Trigonal Be3CdZn2Se6 from first principles

Be3CdZn2Se6 was modelled from Be3CdZn2Te6 (P3m1; itself made from ZnTe by substitution) by replacing Te by Se.

Our DFT code relaxed the cell in r2SCAN, with our DFT code's soft PAW datasets, plane waves to 500 eV, Gaussian smearing of 0.02 eV. That geometry also served for G0W0@HSE06 (VASP).

Computing times, on virtual CPUs of a shared AMD EPYC server
Method | k-points | One run
r2SCAN (our DFT code) | 8×8×2 | 1.7 min on 1 CPU
r2SCAN+D3(BJ)-ATM (our DFT code) | 8×8×2 | 71 s on 1 CPU
OFR2 (VASP) | 8×8×2 | not given
PBE0 (VASP) | 5×5×1 | not given
HSE06 (our DFT code) | 5×5×1 | 56 s on 2 CPUs
G0W0@HSE06 (VASP) | 4×4×1 | not given
evGW0@PBEsol (VASP) | 4×4×1 | not given
One run is the wall time to compute the 12-atom cell from scratch, at fixed geometry with those k-points, plus any analysis of its bands, orbitals and charges, which differs between methods.

The G0W0@HSE06 gap is rough, as its basis and k-mesh aren't fully converged. For the thermal conductivity, force constants were fitted to randomly displaced supercells, with k-meshes of their own, for the phonons' Boltzmann equation with three-phonon, four-phonon and isotope scattering. The crystal is perfect, ordered and at its 0 K volume, and conduction and scattering by electrons are left out. With r2SCAN or PBEsol, half of about 90 measured crystals came within a fifth and nine in ten within a factor of 2, not counting the softest and most anharmonic, for which no value is given. A random alloy can conduct several times less than an ordered one, and tens of times less if its masses differ widely. A learned potential lacks long-range dipole forces, and is typically 10 to 25% from DFT.

Method | Band gap (eV) | Formation energy (eV/atom) | Volume per atom (Å³) | Mean lattice thermal conductivity at 300 K (W/(m K))
r2SCAN | 1.88 | −0.799 | 20.84 | 7.83
G0W0@HSE06 | 2.81 | n/a | n/a | n/a

In r2SCAN the gap is direct; the valence edge is mainly Se p. The self-consistent evGW0@PBEsol in the program VASP gives a band gap of 2.49 eV. The machine-learned potential PET-OMat-S disagrees on the mean lattice thermal conductivity at 300 K, giving 5.32 W/(m K). Local-orbital LDA in the program GPAW disagrees on the band gap, giving 1.10 eV.

At 0 K, r2SCAN finds no imaginary vibration at the zone centre.

The crystal is trigonal (P3m1). Its primitive cell in fractional coordinates:
a, b, c = 3.857, 3.857, 19.409 Å; α, β, γ = 90°, 90°, 120°
Be 0.6667 0.3333 0.0168
Be 0 0 0.1685
Be 0 0 0.4926
Zn 0.6667 0.3333 0.3314
Zn 0.6667 0.3333 0.6551
Cd 0 0 0.8459
Se 0.6667 0.3333 0.1321
Se 0 0 0.283
Se 0.6667 0.3333 0.4568
Se 0 0 0.6074
Se 0.6667 0.3333 0.7795
Se 0 0 0.9808